Relaxed structures: GaAlN2

Shear strain was applied to GaAlN2 between [110] and [001]. The strain is the decrease of the right angle between them, in hundredths of a radian. Indices refer to the conventional cell of the ordered crystal (P4/nmm). On the cubic axes of the simpler crystal in which Al and Ga aren't told apart, [001] is of the type <100> and [110] is of the type <100>. Only the atoms relaxed in the strained cells.

GaAlN2 (P4/nmm), relaxed in r2SCAN (VASP):
{"group": "P4/nmm", "origin": 2, "cell": {"a": 2.921, "c": 8.289}, "sites": [["Al", "2c", 0.25, 0.25, 0.3788], ["Ga", "2c", 0.25, 0.25, 0.8712], ["N", "2c", 0.25, 0.25, 0.1315], ["N", "2c", 0.25, 0.25, 0.6193]]}

GaAlN2 (P4/nmm), relaxed in LDA (GPAW):
{"group": "P4/nmm", "origin": 2, "cell": {"a": 2.916, "c": 8.243}, "sites": [["Al", "2c", 0.25, 0.25, 0.3785], ["Ga", "2c", 0.25, 0.25, 0.8721], ["N", "2c", 0.25, 0.25, 0.1313], ["N", "2c", 0.25, 0.25, 0.6193]]}

GaAlN2 (P4/nmm), +1.5% shear strain between [110] and [001], relaxed in r2SCAN (VASP):
{"group": "C2/m", "cell": {"a": 4.131, "b": 4.131, "c": 8.289, "beta": 90.86}, "sites": [["Al", "4i", 0.2495, 0.5, 0.3788], ["Ga", "4i", 0.2493, 0, 0.1288], ["N", "4i", 0.249, 0.5, 0.1315], ["N", "4i", 0.2492, 0, 0.3807]]}

GaAlN2 (P4/nmm), +1.5% shear strain between [110] and [001], relaxed in PBEsol (VASP):
{"group": "C2/m", "cell": {"a": 4.134, "b": 4.134, "c": 8.298, "beta": 90.86}, "sites": [["Al", "4i", 0.2495, 0.5, 0.3783], ["Ga", "4i", 0.2495, 0, 0.1283], ["N", "4i", 0.2491, 0.5, 0.131], ["N", "4i", 0.2493, 0, 0.3802]]}

GaAlN2 (P4/nmm), +1.5% shear strain between [110] and [001], relaxed in LDA (GPAW):
{"group": "C2/m", "cell": {"a": 4.124, "b": 4.124, "c": 8.243, "beta": 90.86}, "sites": [["Al", "4i", 0.2496, 0.5, 0.3785], ["Ga", "4i", 0.2495, 0, 0.1279], ["N", "4i", 0.2493, 0.5, 0.1313], ["N", "4i", 0.2493, 0, 0.3807]]}

GaAlN2 (P4/nmm), +3% shear strain between [110] and [001], relaxed in r2SCAN (VASP):
{"group": "C2/m", "cell": {"a": 4.131, "b": 4.131, "c": 8.289, "beta": 91.72}, "sites": [["Al", "4i", 0.249, 0.5, 0.3788], ["Ga", "4i", 0.2487, 0, 0.1288], ["N", "4i", 0.2481, 0.5, 0.1315], ["N", "4i", 0.2484, 0, 0.3807]]}

GaAlN2 (P4/nmm), +3% shear strain between [110] and [001], relaxed in PBEsol (VASP):
{"group": "C2/m", "cell": {"a": 4.135, "b": 4.134, "c": 8.298, "beta": 91.72}, "sites": [["Al", "4i", 0.249, 0.5, 0.3783], ["Ga", "4i", 0.249, 0, 0.1283], ["N", "4i", 0.2483, 0.5, 0.131], ["N", "4i", 0.2485, 0, 0.3803]]}

GaAlN2 (P4/nmm), +3% shear strain between [110] and [001], relaxed in LDA (GPAW):
{"group": "C2/m", "cell": {"a": 4.124, "b": 4.124, "c": 8.243, "beta": 91.72}, "sites": [["Al", "4i", 0.2492, 0.5, 0.3785], ["Ga", "4i", 0.249, 0, 0.1279], ["N", "4i", 0.2485, 0.5, 0.1313], ["N", "4i", 0.2486, 0, 0.3807]]}

GaAlN2 (P4/nmm), +4.5% shear strain between [110] and [001], relaxed in r2SCAN (VASP):
{"group": "C2/m", "cell": {"a": 4.132, "b": 4.131, "c": 8.291, "beta": 92.58}, "sites": [["Al", "4i", 0.2486, 0.5, 0.3788], ["Ga", "4i", 0.2484, 0, 0.1289], ["N", "4i", 0.2472, 0.5, 0.1316], ["N", "4i", 0.2477, 0, 0.3807]]}

GaAlN2 (P4/nmm), +4.5% shear strain between [110] and [001], relaxed in PBEsol (VASP):
{"group": "C2/m", "cell": {"a": 4.135, "b": 4.134, "c": 8.3, "beta": 92.58}, "sites": [["Al", "4i", 0.2485, 0.5, 0.3783], ["Ga", "4i", 0.2484, 0, 0.1284], ["N", "4i", 0.2474, 0.5, 0.1311], ["N", "4i", 0.2478, 0, 0.3803]]}

GaAlN2 (P4/nmm), +4.5% shear strain between [110] and [001], relaxed in LDA (GPAW):
{"group": "C2/m", "cell": {"a": 4.125, "b": 4.124, "c": 8.245, "beta": 92.58}, "sites": [["Al", "4i", 0.2487, 0.5, 0.3785], ["Ga", "4i", 0.2485, 0, 0.1279], ["N", "4i", 0.2477, 0.5, 0.1314], ["N", "4i", 0.2478, 0, 0.3807]]}
